Relaxed structures: Mo3Al

In Mo3Al, one Al atom in 8 was replaced by Mn, Ru or Ag. All runs used one cell of 32 atoms, in which the atoms and the lattice relaxed.

Mn substituting for Al in Mo3Al (Pm-3n), 1 in 8, spin-polarized, relaxed in PBE (VASP):
{"group": "Im-3", "cell": {"a": 9.936}, "sites": [["Al", "6b", 0, 0, 0.5], ["Al", "8c", 0.25, 0.25, 0.25], ["Mn", "2a", 0, 0, 0], ["Mo", "24g", 0, 0.1245, 0.2487], ["Mo", "24g", 0, 0.3748, 0.249]]}

Ru substituting for Al in Mo3Al (Pm-3n), 1 in 8, relaxed in PBE (VASP):
{"group": "Im-3", "cell": {"a": 9.948}, "sites": [["Al", "6b", 0, 0, 0.5], ["Al", "8c", 0.25, 0.25, 0.25], ["Mo", "24g", 0, 0.1254, 0.2495], ["Mo", "24g", 0, 0.3747, 0.2488], ["Ru", "2a", 0, 0, 0]]}

Ag substituting for Al in Mo3Al (Pm-3n), 1 in 8, relaxed in PBE (VASP):
{"group": "Im-3", "cell": {"a": 9.962}, "sites": [["Ag", "2a", 0, 0, 0], ["Al", "6b", 0, 0, 0.5], ["Al", "8c", 0.25, 0.25, 0.25], ["Mo", "24g", 0, 0.1256, 0.2528], ["Mo", "24g", 0, 0.3751, 0.2502]]}
